Relaxed structures: Sn2Ge2Se3Te

A uniaxial stress strained Sn2Ge2Se3Te along [010]. Positive strain is tensile. Indices refer to the conventional cell of the ordered crystal (Pm). The atoms and the rest of the lattice relaxed, so that the only stress is the imposed one.

Sn2Ge2Se3Te (Pm), relaxed in r2SCAN+rVV10:
{"group": "Pm", "cell": {"a": 4.713, "b": 4.026, "c": 11.368, "beta": 90.05}, "sites": [["Ge", "1a", 0.6232, 0, 0.3821], ["Ge", "1b", 0.354, 0.5, 0.6076], ["Se", "1a", 0.0089, 0, 0.6366], ["Se", "1a", 0.5039, 0, 0.1626], ["Se", "1b", 0.973, 0.5, 0.3614], ["Sn", "1a", 0.9318, 0, 0.8756], ["Sn", "1b", 0.114, 0.5, 0.1278], ["Te", "1b", 0.4913, 0.5, 0.8464]]}

Sn2Ge2Se3Te (Pm), relaxed in rVV10:
{"group": "Pm", "cell": {"a": 4.73, "b": 4.149, "c": 11.634, "beta": 90.08}, "sites": [["Ge", "1a", 0.6292, 0, 0.3804], ["Ge", "1b", 0.3464, 0.5, 0.6075], ["Se", "1a", 0.5192, 0, 0.1598], ["Se", "1a", 0.9949, 0, 0.6356], ["Se", "1b", 0.9864, 0.5, 0.3644], ["Sn", "1a", 0.9237, 0, 0.8752], ["Sn", "1b", 0.1202, 0.5, 0.1297], ["Te", "1b", 0.4801, 0.5, 0.8473]]}

Sn2Ge2Se3Te (Pm), +1.5% uniaxial strain along [010], relaxed in r2SCAN+rVV10:
{"group": "Pm", "cell": {"a": 4.655, "b": 4.086, "c": 11.367, "beta": 90.13}, "sites": [["Ge", "1a", 0.6206, 0, 0.3814], ["Ge", "1b", 0.3562, 0.5, 0.6079], ["Se", "1a", 0.0098, 0, 0.6364], ["Se", "1a", 0.5027, 0, 0.162], ["Se", "1b", 0.9719, 0.5, 0.362], ["Sn", "1a", 0.936, 0, 0.8753], ["Sn", "1b", 0.1101, 0.5, 0.1284], ["Te", "1b", 0.4927, 0.5, 0.8466]]}

Sn2Ge2Se3Te (Pm), +1.5% uniaxial strain along [010], relaxed in rVV10:
{"group": "Pm", "cell": {"a": 4.667, "b": 4.212, "c": 11.647, "beta": 90.29}, "sites": [["Ge", "1a", 0.6267, 0, 0.3789], ["Ge", "1b", 0.3487, 0.5, 0.609], ["Se", "1a", 0.5179, 0, 0.1588], ["Se", "1a", 0.9947, 0, 0.6351], ["Se", "1b", 0.9864, 0.5, 0.365], ["Sn", "1a", 0.9295, 0, 0.8741], ["Sn", "1b", 0.1146, 0.5, 0.1307], ["Te", "1b", 0.4815, 0.5, 0.8483]]}

Sn2Ge2Se3Te (Pm), +3% uniaxial strain along [010], relaxed in r2SCAN+rVV10:
{"group": "Pm", "cell": {"a": 4.596, "b": 4.146, "c": 11.376, "beta": 90.23}, "sites": [["Ge", "1a", 0.6178, 0, 0.3802], ["Ge", "1b", 0.3585, 0.5, 0.6088], ["Se", "1a", 0.0105, 0, 0.6362], ["Se", "1a", 0.5015, 0, 0.1613], ["Se", "1b", 0.971, 0.5, 0.3624], ["Sn", "1a", 0.9409, 0, 0.8746], ["Sn", "1b", 0.1057, 0.5, 0.1292], ["Te", "1b", 0.4941, 0.5, 0.8471]]}

Sn2Ge2Se3Te (Pm), +3% uniaxial strain along [010], relaxed in rVV10:
{"group": "Pm", "cell": {"a": 4.607, "b": 4.274, "c": 11.661, "beta": 90.49}, "sites": [["Ge", "1a", 0.6242, 0, 0.3774], ["Ge", "1b", 0.3515, 0.5, 0.6107], ["Se", "1a", 0.5167, 0, 0.1577], ["Se", "1a", 0.995, 0, 0.6344], ["Se", "1b", 0.9863, 0.5, 0.3657], ["Sn", "1a", 0.9345, 0, 0.8728], ["Sn", "1b", 0.1093, 0.5, 0.1317], ["Te", "1b", 0.4826, 0.5, 0.8497]]}

Sn2Ge2Se3Te (Pm), +4.5% uniaxial strain along [010], relaxed in r2SCAN+rVV10:
{"group": "Pm", "cell": {"a": 4.541, "b": 4.207, "c": 11.389, "beta": 90.33}, "sites": [["Ge", "1a", 0.6153, 0, 0.3789], ["Ge", "1b", 0.3609, 0.5, 0.61], ["Se", "1a", 0.0113, 0, 0.6359], ["Se", "1a", 0.5003, 0, 0.1605], ["Se", "1b", 0.9701, 0.5, 0.3629], ["Sn", "1a", 0.9454, 0, 0.8737], ["Sn", "1b", 0.1014, 0.5, 0.1301], ["Te", "1b", 0.4954, 0.5, 0.8478]]}

Sn2Ge2Se3Te (Pm), +4.5% uniaxial strain along [010], relaxed in rVV10:
{"group": "Pm", "cell": {"a": 4.551, "b": 4.336, "c": 11.672, "beta": 90.61}, "sites": [["Ge", "1a", 0.6212, 0, 0.3759], ["Ge", "1b", 0.3546, 0.5, 0.6122], ["Se", "1a", 0.5152, 0, 0.1567], ["Se", "1a", 0.9962, 0, 0.6338], ["Se", "1b", 0.9853, 0.5, 0.3664], ["Sn", "1a", 0.9394, 0, 0.8714], ["Sn", "1b", 0.104, 0.5, 0.1328], ["Te", "1b", 0.4841, 0.5, 0.8509]]}

Sn2Ge2Se3Te (Pm), +4.5% uniaxial strain along [010], other dimensions held, relaxed in r2SCAN+rVV10:
{"group": "Pm", "cell": {"a": 4.714, "b": 4.207, "c": 11.365, "beta": 90.02}, "sites": [["Ge", "1a", 0.622, 0, 0.3798], ["Ge", "1b", 0.3562, 0.5, 0.6095], ["Se", "1a", 0.0195, 0, 0.6361], ["Se", "1a", 0.4964, 0, 0.1622], ["Se", "1b", 0.9636, 0.5, 0.362], ["Sn", "1a", 0.9305, 0, 0.873], ["Sn", "1b", 0.1141, 0.5, 0.1305], ["Te", "1b", 0.4978, 0.5, 0.847]]}

Sn2Ge2Se3Te (Pm), +4.5% uniaxial strain along [010], other dimensions held, relaxed in rVV10:
{"group": "Pm", "cell": {"a": 4.73, "b": 4.336, "c": 11.634, "beta": 90.11}, "sites": [["Ge", "1a", 0.6279, 0, 0.3778], ["Ge", "1b", 0.3491, 0.5, 0.6105], ["Se", "1a", 0.0055, 0, 0.6341], ["Se", "1a", 0.511, 0, 0.1591], ["Se", "1b", 0.9769, 0.5, 0.3654], ["Sn", "1a", 0.9243, 0, 0.8713], ["Sn", "1b", 0.1189, 0.5, 0.1328], ["Te", "1b", 0.4864, 0.5, 0.849]]}
